Relaxed structures: Lu3InC

Biaxial strain was applied to Lu3InC in the (110) plane. Positive strain is tensile. Indices refer to the conventional cell of the ordered crystal (Pm-3m). The atoms and the rest of the lattice relaxed, so that the only stress is the imposed one.

Lu3InC (Pm-3m), relaxed in WC (GPAW):
{"group": "Pm-3m", "cell": {"a": 4.716}, "sites": [["C", "1b", 0.5, 0.5, 0.5], ["In", "1a", 0, 0, 0], ["Lu", "3c", 0, 0.5, 0.5]]}

Lu3InC (Pm-3m), relaxed in BLYP (SIESTA):
{"group": "Pm-3m", "cell": {"a": 4.831}, "sites": [["C", "1b", 0.5, 0.5, 0.5], ["In", "1a", 0, 0, 0], ["Lu", "3c", 0, 0.5, 0.5]]}

Lu3InC (Pm-3m), -0.8% biaxial strain in the (110) plane, relaxed in r2SCAN (VASP):
{"group": "Cmmm", "cell": {"a": 6.687, "b": 6.763, "c": 4.728}, "sites": [["C", "2c", 0, 0.5, 0.5], ["In", "2a", 0, 0, 0], ["Lu", "2b", 0, 0.5, 0], ["Lu", "4f", 0.25, 0.25, 0.5]]}

Lu3InC (Pm-3m), -0.8% biaxial strain in the (110) plane, relaxed in PBEsol (VASP):
{"group": "Cmmm", "cell": {"a": 6.621, "b": 6.698, "c": 4.682}, "sites": [["C", "2c", 0, 0.5, 0.5], ["In", "2a", 0, 0, 0], ["Lu", "2b", 0, 0.5, 0], ["Lu", "4f", 0.25, 0.25, 0.5]]}

Lu3InC (Pm-3m), -0.8% biaxial strain in the (110) plane, relaxed in BLYP (SIESTA):
{"group": "Cmmm", "cell": {"a": 6.777, "b": 6.858, "c": 4.792}, "sites": [["C", "2c", 0, 0.5, 0.5], ["In", "2a", 0, 0, 0], ["Lu", "2b", 0, 0.5, 0], ["Lu", "4f", 0.25, 0.25, 0.5]]}

Lu3InC (Pm-3m), +0.8% biaxial strain in the (110) plane, relaxed in r2SCAN (VASP):
{"group": "Cmmm", "cell": {"a": 6.718, "b": 6.794, "c": 4.804}, "sites": [["C", "2c", 0, 0.5, 0.5], ["In", "2a", 0, 0, 0], ["Lu", "2b", 0, 0.5, 0], ["Lu", "4f", 0.25, 0.25, 0.5]]}

Lu3InC (Pm-3m), +0.8% biaxial strain in the (110) plane, relaxed in PBEsol (VASP):
{"group": "Cmmm", "cell": {"a": 6.652, "b": 6.728, "c": 4.757}, "sites": [["C", "2c", 0, 0.5, 0.5], ["In", "2a", 0, 0, 0], ["Lu", "2b", 0, 0.5, 0], ["Lu", "4f", 0.25, 0.25, 0.5]]}

Lu3InC (Pm-3m), +0.8% biaxial strain in the (110) plane, relaxed in BLYP (SIESTA):
{"group": "Cmmm", "cell": {"a": 6.809, "b": 6.886, "c": 4.869}, "sites": [["C", "2c", 0, 0.5, 0.5], ["In", "2a", 0, 0, 0], ["Lu", "2b", 0, 0.5, 0], ["Lu", "4f", 0.25, 0.25, 0.5]]}

Lu3InC (Pm-3m), +1.6% biaxial strain in the (110) plane, relaxed in r2SCAN (VASP):
{"group": "Cmmm", "cell": {"a": 6.698, "b": 6.848, "c": 4.843}, "sites": [["C", "2c", 0, 0.5, 0.5], ["In", "2a", 0, 0, 0], ["Lu", "2b", 0, 0.5, 0], ["Lu", "4f", 0.25, 0.25, 0.5]]}

Lu3InC (Pm-3m), +1.6% biaxial strain in the (110) plane, relaxed in PBEsol (VASP):
{"group": "Cmmm", "cell": {"a": 6.631, "b": 6.781, "c": 4.795}, "sites": [["C", "2c", 0, 0.5, 0.5], ["In", "2a", 0, 0, 0], ["Lu", "2b", 0, 0.5, 0], ["Lu", "4f", 0.25, 0.25, 0.5]]}

Lu3InC (Pm-3m), +1.6% biaxial strain in the (110) plane, relaxed in WC (GPAW):
{"group": "Cmmm", "cell": {"a": 6.625, "b": 6.776, "c": 4.792}, "sites": [["C", "2c", 0, 0.5, 0.5], ["In", "2a", 0, 0, 0], ["Lu", "2b", 0, 0.5, 0], ["Lu", "4f", 0.25, 0.25, 0.5]]}

Lu3InC (Pm-3m), +1.6% biaxial strain in the (110) plane, relaxed in BLYP (SIESTA):
{"group": "Cmmm", "cell": {"a": 6.787, "b": 6.941, "c": 4.908}, "sites": [["C", "2c", 0, 0.5, 0.5], ["In", "2a", 0, 0, 0], ["Lu", "2b", 0, 0.5, 0], ["Lu", "4f", 0.25, 0.25, 0.5]]}

Lu3InC (Pm-3m), +1.6% biaxial strain in the (110) plane, other dimensions held, relaxed in r2SCAN (VASP):
{"group": "Cmmm", "cell": {"a": 6.741, "b": 6.848, "c": 4.843}, "sites": [["C", "2c", 0, 0.5, 0.5], ["In", "2a", 0, 0, 0], ["Lu", "2b", 0, 0.5, 0], ["Lu", "4f", 0.25, 0.25, 0.5]]}

Lu3InC (Pm-3m), +1.6% biaxial strain in the (110) plane, other dimensions held, relaxed in PBEsol (VASP):
{"group": "Cmmm", "cell": {"a": 6.674, "b": 6.781, "c": 4.795}, "sites": [["C", "2c", 0, 0.5, 0.5], ["In", "2a", 0, 0, 0], ["Lu", "2b", 0, 0.5, 0], ["Lu", "4f", 0.25, 0.25, 0.5]]}

Lu3InC (Pm-3m), +1.6% biaxial strain in the (110) plane, other dimensions held, relaxed in BLYP (SIESTA):
{"group": "Cmmm", "cell": {"a": 6.832, "b": 6.941, "c": 4.908}, "sites": [["C", "2c", 0, 0.5, 0.5], ["In", "2a", 0, 0, 0], ["Lu", "2b", 0, 0.5, 0], ["Lu", "4f", 0.25, 0.25, 0.5]]}
